Relaxed structures: In2Ga2S3Se

Biaxial strain was applied to In2Ga2S3Se in the (100) plane. Positive strain is tensile. Indices refer to the conventional cell of the ordered crystal (Cm). The atoms and the rest of the lattice relaxed, so that the only stress is the imposed one.

In2Ga2S3Se (Cm), relaxed in rVV10:
{"group": "Cm", "cell": {"a": 16.233, "b": 3.839, "c": 6.667, "beta": 97.69}, "sites": [["Ga", "2a", 0.0888, 0.5, 0.5358], ["Ga", "2a", 0.4087, 0.5, 0.9667], ["In", "2a", 0.0741, 0, 0.0199], ["In", "2a", 0.4231, 0, 0.4768], ["S", "2a", 0.1522, 0.5, 0.8739], ["S", "2a", 0.345, 0.5, 0.6266], ["S", "2a", 0.3474, 0, 0.107], ["Se", "2a", 0.1606, 0, 0.3934]]}

In2Ga2S3Se (Cm), relaxed in HSE06+D3(BJ):
{"group": "Cm", "cell": {"a": 15.899, "b": 3.729, "c": 6.477, "beta": 97.65}, "sites": [["Ga", "2a", 0.0887, 0.5, 0.536], ["Ga", "2a", 0.4088, 0.5, 0.9667], ["In", "2a", 0.0741, 0, 0.0191], ["In", "2a", 0.4231, 0, 0.4773], ["S", "2a", 0.1532, 0.5, 0.8751], ["S", "2a", 0.3445, 0.5, 0.6256], ["S", "2a", 0.3474, 0, 0.1077], ["Se", "2a", 0.1603, 0, 0.3926]]}

In2Ga2S3Se (Cm), +1% biaxial strain in the (100) plane, relaxed in r2SCAN+D3(BJ):
{"group": "Cm", "cell": {"a": 16.175, "b": 3.796, "c": 6.594, "beta": 97.67}, "sites": [["Ga", "2a", 0.0871, 0.5, 0.5359], ["Ga", "2a", 0.4105, 0.5, 0.9667], ["In", "2a", 0.0736, 0, 0.0186], ["In", "2a", 0.4236, 0, 0.4779], ["S", "2a", 0.1499, 0.5, 0.8723], ["S", "2a", 0.3477, 0.5, 0.6282], ["S", "2a", 0.3512, 0, 0.1074], ["Se", "2a", 0.1564, 0, 0.3931]]}

In2Ga2S3Se (Cm), +1% biaxial strain in the (100) plane, relaxed in rVV10:
{"group": "Cm", "cell": {"a": 16.126, "b": 3.877, "c": 6.733, "beta": 97.81}, "sites": [["Ga", "2a", 0.0887, 0.5, 0.536], ["Ga", "2a", 0.4088, 0.5, 0.9666], ["In", "2a", 0.0754, 0, 0.02], ["In", "2a", 0.4218, 0, 0.4764], ["S", "2a", 0.1522, 0.5, 0.8727], ["S", "2a", 0.3451, 0.5, 0.6276], ["S", "2a", 0.3478, 0, 0.1063], ["Se", "2a", 0.1603, 0, 0.3943]]}

In2Ga2S3Se (Cm), +1% biaxial strain in the (100) plane, relaxed in HSE06+D3(BJ):
{"group": "Cm", "cell": {"a": 15.809, "b": 3.767, "c": 6.542, "beta": 97.78}, "sites": [["Ga", "2a", 0.0885, 0.5, 0.5361], ["Ga", "2a", 0.4089, 0.5, 0.9666], ["In", "2a", 0.0753, 0, 0.0191], ["In", "2a", 0.4219, 0, 0.4771], ["S", "2a", 0.153, 0.5, 0.874], ["S", "2a", 0.3447, 0.5, 0.6266], ["S", "2a", 0.348, 0, 0.107], ["Se", "2a", 0.1597, 0, 0.3934]]}

In2Ga2S3Se (Cm), +2% biaxial strain in the (100) plane, relaxed in r2SCAN+D3(BJ):
{"group": "Cm", "cell": {"a": 16.072, "b": 3.833, "c": 6.659, "beta": 97.8}, "sites": [["Ga", "2a", 0.087, 0.5, 0.5361], ["Ga", "2a", 0.4105, 0.5, 0.9665], ["In", "2a", 0.0748, 0, 0.0187], ["In", "2a", 0.4225, 0, 0.4776], ["S", "2a", 0.1498, 0.5, 0.8713], ["S", "2a", 0.3478, 0.5, 0.6292], ["S", "2a", 0.3516, 0, 0.1067], ["Se", "2a", 0.156, 0, 0.3939]]}

In2Ga2S3Se (Cm), +2% biaxial strain in the (100) plane, relaxed in rVV10:
{"group": "Cm", "cell": {"a": 16.015, "b": 3.916, "c": 6.8, "beta": 97.94}, "sites": [["Ga", "2a", 0.0887, 0.5, 0.5363], ["Ga", "2a", 0.4087, 0.5, 0.9665], ["In", "2a", 0.0766, 0, 0.0201], ["In", "2a", 0.4206, 0, 0.476], ["S", "2a", 0.1521, 0.5, 0.8719], ["S", "2a", 0.3452, 0.5, 0.6285], ["S", "2a", 0.3481, 0, 0.1056], ["Se", "2a", 0.16, 0, 0.3951]]}

In2Ga2S3Se (Cm), +2% biaxial strain in the (100) plane, relaxed in HSE06+D3(BJ):
{"group": "Cm", "cell": {"a": 15.713, "b": 3.804, "c": 6.607, "beta": 97.91}, "sites": [["Ga", "2a", 0.0884, 0.5, 0.5363], ["Ga", "2a", 0.409, 0.5, 0.9665], ["In", "2a", 0.0764, 0, 0.0192], ["In", "2a", 0.4208, 0, 0.4767], ["S", "2a", 0.1528, 0.5, 0.873], ["S", "2a", 0.3449, 0.5, 0.6276], ["S", "2a", 0.3485, 0, 0.1063], ["Se", "2a", 0.1592, 0, 0.3943]]}

In2Ga2S3Se (Cm), +3% biaxial strain in the (100) plane, relaxed in r2SCAN+D3(BJ):
{"group": "Cm", "cell": {"a": 15.963, "b": 3.871, "c": 6.725, "beta": 97.93}, "sites": [["Ga", "2a", 0.087, 0.5, 0.5363], ["Ga", "2a", 0.4105, 0.5, 0.9664], ["In", "2a", 0.0759, 0, 0.0188], ["In", "2a", 0.4213, 0, 0.4772], ["S", "2a", 0.1496, 0.5, 0.8704], ["S", "2a", 0.348, 0.5, 0.6301], ["S", "2a", 0.352, 0, 0.1061], ["Se", "2a", 0.1557, 0, 0.3947]]}

In2Ga2S3Se (Cm), +3% biaxial strain in the (100) plane, relaxed in rVV10:
{"group": "Cm", "cell": {"a": 15.899, "b": 3.954, "c": 6.867, "beta": 98.08}, "sites": [["Ga", "2a", 0.0887, 0.5, 0.5365], ["Ga", "2a", 0.4086, 0.5, 0.9664], ["In", "2a", 0.0778, 0, 0.0203], ["In", "2a", 0.4193, 0, 0.4756], ["S", "2a", 0.1521, 0.5, 0.871], ["S", "2a", 0.3454, 0.5, 0.6293], ["S", "2a", 0.3484, 0, 0.1051], ["Se", "2a", 0.1597, 0, 0.3959]]}

In2Ga2S3Se (Cm), +3% biaxial strain in the (100) plane, relaxed in HSE06+D3(BJ):
{"group": "Cm", "cell": {"a": 15.613, "b": 3.841, "c": 6.672, "beta": 98.04}, "sites": [["Ga", "2a", 0.0883, 0.5, 0.5365], ["Ga", "2a", 0.409, 0.5, 0.9664], ["In", "2a", 0.0775, 0, 0.0194], ["In", "2a", 0.4196, 0, 0.4763], ["S", "2a", 0.1526, 0.5, 0.8721], ["S", "2a", 0.3452, 0.5, 0.6285], ["S", "2a", 0.349, 0, 0.1057], ["Se", "2a", 0.1587, 0, 0.395]]}

In2Ga2S3Se (Cm), +3% biaxial strain in the (100) plane, other dimensions held, relaxed in r2SCAN+D3(BJ):
{"group": "Cm", "cell": {"a": 16.282, "b": 3.871, "c": 6.725, "beta": 97.78}, "sites": [["Ga", "2a", 0.0855, 0.5, 0.5359], ["Ga", "2a", 0.412, 0.5, 0.9667], ["In", "2a", 0.0746, 0, 0.0183], ["In", "2a", 0.4226, 0, 0.4779], ["S", "2a", 0.1472, 0.5, 0.8695], ["S", "2a", 0.3502, 0.5, 0.6308], ["S", "2a", 0.3546, 0, 0.107], ["Se", "2a", 0.1532, 0, 0.3939]]}

In2Ga2S3Se (Cm), +3% biaxial strain in the (100) plane, other dimensions held, relaxed in rVV10:
{"group": "Cm", "cell": {"a": 16.241, "b": 3.954, "c": 6.867, "beta": 97.91}, "sites": [["Ga", "2a", 0.0873, 0.5, 0.536], ["Ga", "2a", 0.4102, 0.5, 0.9667], ["In", "2a", 0.0764, 0, 0.0198], ["In", "2a", 0.4207, 0, 0.4764], ["S", "2a", 0.1496, 0.5, 0.8701], ["S", "2a", 0.3476, 0.5, 0.63], ["S", "2a", 0.351, 0, 0.106], ["Se", "2a", 0.1573, 0, 0.395]]}

In2Ga2S3Se (Cm), +3% biaxial strain in the (100) plane, other dimensions held, relaxed in HSE06+D3(BJ):
{"group": "Cm", "cell": {"a": 15.911, "b": 3.841, "c": 6.672, "beta": 97.89}, "sites": [["Ga", "2a", 0.087, 0.5, 0.536], ["Ga", "2a", 0.4104, 0.5, 0.9667], ["In", "2a", 0.0763, 0, 0.019], ["In", "2a", 0.4209, 0, 0.4771], ["S", "2a", 0.1504, 0.5, 0.8713], ["S", "2a", 0.3472, 0.5, 0.6291], ["S", "2a", 0.3514, 0, 0.1067], ["Se", "2a", 0.1565, 0, 0.3942]]}
